Relaxed structures: W

The outermost plane of W on both faces of a (110) film of W was replaced by Co, Ru or Ag. The film has 6 atoms in its cell. They relaxed, at the in-plane lattice that an earlier step gave it.

A (110) film of W, about 13 Å thick, relaxed in PBEsol (VASP):
6
Lattice="2.732 0 0 -0.9107 2.5757 0 0 0 24.1594" pbc="T T F"
W 0.911 1.288 6.575
W 0 0 8.724
W 0.911 1.288 10.964
W 0 0 13.195
W 0.911 1.288 15.435
W 0 0 17.585

A (110) film of W, about 13 Å thick, with Co for the outermost W, spin-polarized, relaxed in PBEsol (VASP):
6
Lattice="2.732 0 0 -0.9107 2.5757 0 0 0 23.997" pbc="T T F"
Co 0.911 1.288 6.818
W 0 0 8.649
W 0.911 1.288 10.886
W 0 0 13.111
W 0.911 1.288 15.348
Co 0 0 17.179

A (110) film of W, about 13 Å thick, with Ru for the outermost W, relaxed in PBEsol (VASP):
6
Lattice="2.732 0 0 -0.9107 2.5757 0 0 0 23.997" pbc="T T F"
Ru 0.911 1.288 6.627
W 0 0 8.633
W 0.911 1.288 10.884
W 0 0 13.113
W 0.911 1.288 15.364
Ru 0 0 17.37

A (110) film of W, about 13 Å thick, with Ag for the outermost W, relaxed in PBEsol (VASP):
6
Lattice="2.732 0 0 -0.9107 2.5757 0 0 0 23.997" pbc="T T F"
Ag 0.911 1.288 6.348
W 0 0 8.696
W 0.911 1.288 10.884
W 0 0 13.113
W 0.911 1.288 15.301
Ag 0 0 17.649
